Relaxed structures: Ga3Al3As2Sb4

The amount of Sn in Ga3Al3As2Sb4 was varied, by putting it in place of one Sb atom (site 4 of 4) in cells of 24 and 12 atoms. In each cell the atoms and the lattice relaxed.

Sn substituting for Sb (site 4 of 4) in Ga3Al3As2Sb4 (Cm), 12.5% Sn, relaxed in PBEsol (VASP):
24
Lattice="-2.4479 4.2326 6.9522 2.4369 4.1767 -6.9218 -8.6113 -2.116 -6.9679" pbc="T T T"
Al -4.481 2.075 -8.076
Sb -2.004 2.08 -7.253
Sb -6.177 2.073 -6.061
Al -1.769 4.182 -5.672
Sb 0.751 4.195 -4.916
Ga -5.642 4.196 -4.586
Ga -5.641 -0.023 -4.516
As -3.268 -0.004 -3.734
As -3.29 4.2 -3.717
Ga 1.157 2.085 -3.415
Ga 1.178 6.276 -3.367
Sn -7.421 0.019 -2.625
Sb -7.4 4.203 -2.625
Ga -2.775 2.096 -2.403
Ga -2.789 6.303 -2.384
As -0.429 2.099 -1.498
As -0.453 6.302 -1.489
Al -6.911 2.09 -1.121
Sb -4.424 2.129 -0.305
Al -0.073 4.205 -0.132
Sb -8.617 2.148 0.874
Al -4.182 4.221 1.282
Sb -1.669 4.205 2.032
Al -2.518 4.222 6.806

Sn substituting for Sb (site 4 of 4) in Ga3Al3As2Sb4 (Cm), 25% Sn, relaxed in PBEsol (VASP):
12
Lattice="0 4.1948 0 -2.4528 0 6.8909 8.6862 -2.0974 6.9264" pbc="T T T"
Ga 3.01 2.097 2.409
Sn 1.183 2.097 4.291
Al 1.75 0 5.795
Sb 4.229 0 6.603
Sb 0.002 0 7.777
Al 4.478 2.097 8.17
Sb 6.994 2.097 8.923
As 2.934 2.097 10.096
Ga 7.404 0 10.436
Ga 3.441 0 11.42
As 5.782 0 12.315
Al 6.158 2.097 13.674
